Monoclinic FePt3B4 from first principles

FePt3B4 was derived from FeNi3B4 (Cm; itself made from NiB by substitution) by replacing Ni by Pt.

How was it computed?
Structure relaxed by PBEsol in the program VASP. Also run on that structure: r2SCAN (VASP).

Computing times, on virtual CPUs of a shared server
Method | k-points | One run
PBEsol (VASP) | 10×10×11 | 3.2 min on 8 CPUs
r2SCAN (VASP) | 10×10×11 | 12 min on 16 CPUs
One run is the wall time to compute the 8-atom cell from scratch, at fixed geometry with those k-points, plus any analysis of its bands, orbitals and charges, which differs between methods.

The density of states is a broadened average over interpolated bands, and can be 20% or more from the value at the Fermi level itself. The spins were started parallel, and another order may lie lower.

Where are the atoms?
The crystal is monoclinic (Cm). Its primitive cell in fractional coordinates:
a, b, c = 4.662, 4.662, 3.916 Å; α, β, γ = 103.69°, 103.69°, 85.86°
B 0.0982 0.6264 0.8731
B 0.3636 0.3636 0.0886
B 0.6264 0.0982 0.8731
B 0.9348 0.9348 0.1701
Fe 0.0312 0.0312 0.7245
Pt 0.9533 0.4669 0.295
Pt 0.5256 0.5256 0.6805
Pt 0.4669 0.9533 0.295

What does the calculation predict?
Property | Method and value
Formation energy (eV/atom) | PBEsol gives −0.051
Spin moment per atom (μB) | PBEsol gives 0.03, r2SCAN gives 0.12
Volume per atom (Å³) | PBEsol gives 10.04
Density of states at E_F (states/eV per atom) | PBEsol gives 0.32, r2SCAN gives 0.31

It has no band gap in PBEsol, and the states at the Fermi level are mainly Fe d and Pt d. The machine-learned potential MACE-MPA-0 has no result, as it relaxes the crystal to another structure.